V2ReO6 (P42/mnm)

The starting structure is that of ReCr2O6 (P42/mnm), with Cr replaced by V.

Method
VASP relaxed the atoms and the lattice in PBE+U, with PBE PAW potentials (O, V_pv, Re), a 520 eV cutoff, Gaussian smearing of 0.05 eV, U = 3.25 eV on V d and 5×5×3 k-points along the computed cell's own vectors. r2SCAN was run once at that geometry, with no U, from the same starting spins. The spins are collinear and spin–orbit coupling is left out, so no moment has an orbital part. An atom's moment is the part within a sphere round it, so the atoms' moments needn't add up to the cell's. In a test, such moments on V to Ni lay typically 0.2 to 0.4 μB from measured ordered moments. In a test, a search of spin orders like the one below ended with antiparallel spins for three in four known antiferromagnets, and with parallel ones for seven in eight ferromagnets.

Computing times, on virtual CPUs of a shared server
Method | k-points | Work | Runs | Total CPU time
PBE+U (VASP) | 5×5×3 | 1 cell of 18 atoms, relaxed | 6 | 87 min
r2SCAN (VASP) | 5×5×3 | 1 cell of 18 atoms, fixed geometry | 1 | 18 min
A total includes any relaxation, mostly from another method's geometry, and further runs for band edges, spin states, other properties or references, whose cells and meshes can differ.

In a metal, r2SCAN tends to overstate moments. The PBE+U formation energy is against the pure elements, each relaxed by the same method but with no U on V. It includes the fitted corrections of Wang et al. (2021) that the Materials Project uses: −0.687 eV for each O and −1.700 eV for each V. In a test on known compounds, such values lay typically 0.05 eV per atom from measured enthalpies, and over 0.18 in one case of ten. It doesn't show whether the crystal is stable against other compounds.

Results
Property | Method and value
Net spin moment of the 18-atom cell | PBE+U gives 10.00 μB, r2SCAN gives 10.01 μB
Formation energy | PBE+U gives −2.316 eV/atom
Volume | PBE+U gives 11.06 Å³ per atom

In PBE+U the state given has parallel spins, and no gap or one of under 0.1 eV. Its spins started with sizes of 3 μB on V and 1 μB on Re. The crystal was first relaxed from a start with parallel spins, and two other patterns of signs were then tried at that geometry. The first state is the one given. The nearest other had antiparallel spins that cancel, and lay 64 meV per atom of Re or V above it. An order that wasn't tried may lie lower. The relaxation kept the symmetry of the atoms and their starting spins. Any distortions of under 0.02 Å were then averaged out.

Structure
The crystal is tetragonal (P42/mnm). Its 18-atom cell in JSON:
{"lattice_angstrom": [[4.6372, 0.0, 0.0], [0.0, 4.6372, 0.0], [0.0, 0.0, 9.2604]], "species": ["O", "O", "O", "O", "O", "O", "O", "O", "O", "O", "O", "O", "V", "V", "V", "V", "Re", "Re"], "fractional": [[0.6944, 0.6944, 0.6604], [0.3056, 0.3056, 0.6604], [0.6944, 0.6944, 0.3396], [0.1944, 0.8056, 0.1604], [0.8056, 0.1944, 0.1604], [0.8056, 0.1944, 0.8396], [0.2916, 0.2916, 0.0], [0.2084, 0.7916, 0.5], [0.7916, 0.2084, 0.5], [0.1944, 0.8056, 0.8396], [0.3056, 0.3056, 0.3396], [0.7084, 0.7084, 0.0], [0.0, 0.0, 0.3342], [0.5, 0.5, 0.8342], [0.0, 0.0, 0.6658], [0.5, 0.5, 0.1658], [0.0, 0.0, 0.0], [0.5, 0.5, 0.5]]}

Spin moments in μB, in the same order of atoms:
PBE+U: −0.01 −0.01 −0.01 −0.01 −0.01 −0.01 −0.04 −0.04 −0.04 −0.01 −0.01 −0.04 1.93 1.93 1.93 1.93 1.00 1.00
r2SCAN: −0.04 −0.04 −0.04 −0.04 −0.04 −0.04 −0.05 −0.05 −0.05 −0.04 −0.04 −0.05 1.78 1.78 1.78 1.78 1.44 1.44